Relaxed structures: NbRh

In NbRh, every Nb atom was replaced by Zr, Mo or Ta. Each began in the structure of NbRh, and the atoms and the lattice relaxed within its symmetry.

NbRh (Cmmm), unstable to distortion according to a learned potential, relaxed in r2SCAN (VASP):
{"group": "Cmmm", "cell": {"a": 6.458, "b": 6.813, "c": 2.858}, "sites": [["Nb", "4g", 0.2122, 0, 0], ["Rh", "4j", 0, 0.2924, 0.5]]}

NbRh (Cmmm), unstable to distortion according to a learned potential, relaxed in PBEsol (VASP):
{"group": "Cmmm", "cell": {"a": 6.474, "b": 6.708, "c": 2.835}, "sites": [["Nb", "4g", 0.2111, 0, 0], ["Rh", "4j", 0, 0.2933, 0.5]]}

NbRh (Cmmm), unstable to distortion according to a learned potential, relaxed in SOGGA (VASP):
{"group": "Cmmm", "cell": {"a": 6.458, "b": 6.687, "c": 2.828}, "sites": [["Nb", "4g", 0.2113, 0, 0], ["Rh", "4j", 0, 0.2932, 0.5]]}

ZrRh (Cmmm), relaxed in r2SCAN (VASP):
{"group": "Cmmm", "cell": {"a": 6.51, "b": 6.957, "c": 3.116}, "sites": [["Rh", "4j", 0, 0.2774, 0.5], ["Zr", "4g", 0.2379, 0, 0]]}

ZrRh (Cmmm), relaxed in SOGGA (VASP):
{"group": "Cmmm", "cell": {"a": 6.467, "b": 6.848, "c": 3.081}, "sites": [["Rh", "4j", 0, 0.2744, 0.5], ["Zr", "4g", 0.2382, 0, 0]]}

MoRh (Cmmm), unstable to distortion according to a learned potential, relaxed in r2SCAN (VASP):
{"group": "Cmmm", "cell": {"a": 6.417, "b": 6.617, "c": 2.774}, "sites": [["Mo", "4g", 0.1958, 0, 0], ["Rh", "4j", 0, 0.2988, 0.5]]}

MoRh (Cmmm), unstable to distortion according to a learned potential, relaxed in PBEsol (VASP):
{"group": "Cmmm", "cell": {"a": 6.469, "b": 6.486, "c": 2.752}, "sites": [["Mo", "4g", 0.1967, 0, 0], ["Rh", "4j", 0, 0.2981, 0.5]]}

MoRh (Cmmm), unstable to distortion according to a learned potential, relaxed in SOGGA (VASP):
{"group": "Cmmm", "cell": {"a": 6.456, "b": 6.459, "c": 2.744}, "sites": [["Mo", "4i", 0, 0.1973, 0], ["Rh", "4h", 0.202, 0.5, 0.5]]}

TaRh (Cmmm), unstable to distortion according to a learned potential, relaxed in PBEsol (VASP):
{"group": "Cmmm", "cell": {"a": 6.541, "b": 6.679, "c": 2.836}, "sites": [["Rh", "4j", 0, 0.2907, 0.5], ["Ta", "4g", 0.216, 0, 0]]}

TaRh (Cmmm), unstable to distortion according to a learned potential, relaxed in SOGGA (VASP):
{"group": "Cmmm", "cell": {"a": 6.521, "b": 6.662, "c": 2.833}, "sites": [["Rh", "4j", 0, 0.2907, 0.5], ["Ta", "4g", 0.2162, 0, 0]]}

MoRh (Cmmm), held on the lattice of NbRh, relaxed in r2SCAN (VASP):
{"group": "Cmmm", "cell": {"a": 6.458, "b": 6.813, "c": 2.858}, "sites": [["Mo", "4g", 0.1948, 0, 0], ["Rh", "4j", 0, 0.2987, 0.5]]}

MoRh (Cmmm), held on the lattice of NbRh, relaxed in PBEsol (VASP):
{"group": "Cmmm", "cell": {"a": 6.474, "b": 6.708, "c": 2.835}, "sites": [["Mo", "4g", 0.1951, 0, 0], ["Rh", "4j", 0, 0.2984, 0.5]]}

MoRh (Cmmm), held on the lattice of NbRh, relaxed in SOGGA (VASP):
{"group": "Cmmm", "cell": {"a": 6.459, "b": 6.686, "c": 2.828}, "sites": [["Mo", "4g", 0.1957, 0, 0], ["Rh", "4j", 0, 0.2983, 0.5]]}
